Relaxed structures: Al5NP4

In Al5NP4, every Al atom was replaced by Ga or In. Each began in the structure of Al5NP4, and the atoms and the lattice relaxed within its symmetry.

Al5NP4 (I-4), relaxed in r2SCAN:
{"group": "I-4", "cell": {"a": 8.273, "c": 5.245}, "sites": [["Al", "2d", 0, 0.5, 0.75], ["Al", "8g", 0.0861, 0.8255, 0.2904], ["N", "2b", 0, 0, 0.5], ["P", "8g", 0.1029, 0.2901, 0.0021]]}

Ga5NP4 (I-4), relaxed in r2SCAN:
{"group": "I-4", "cell": {"a": 8.298, "c": 5.257}, "sites": [["Ga", "2d", 0, 0.5, 0.75], ["Ga", "8g", 0.0881, 0.8215, 0.2857], ["N", "2b", 0, 0, 0.5], ["P", "8g", 0.102, 0.2915, 0.0006]]}

In5NP4 (I-4), relaxed in PBEsol:
{"group": "I-4", "cell": {"a": 8.985, "c": 5.698}, "sites": [["In", "2d", 0, 0.5, 0.75], ["In", "8g", 0.0889, 0.8191, 0.2834], ["N", "2b", 0, 0, 0.5], ["P", "8g", 0.1018, 0.2916, 0.0007]]}

Ga5NP4 (I-4), held on the lattice of Al5NP4, relaxed in r2SCAN:
{"group": "I-4", "cell": {"a": 8.273, "c": 5.245}, "sites": [["Ga", "2d", 0, 0.5, 0.75], ["Ga", "8g", 0.0881, 0.8215, 0.2858], ["N", "2b", 0, 0, 0.5], ["P", "8g", 0.102, 0.2915, 0.0006]]}

Ga5NP4 (I-4), held on the lattice of Al5NP4, relaxed in PBEsol:
{"group": "I-4", "cell": {"a": 8.259, "c": 5.24}, "sites": [["Ga", "2d", 0, 0.5, 0.75], ["Ga", "8g", 0.088, 0.8216, 0.2864], ["N", "2b", 0, 0, 0.5], ["P", "8g", 0.102, 0.2911, 0.0009]]}
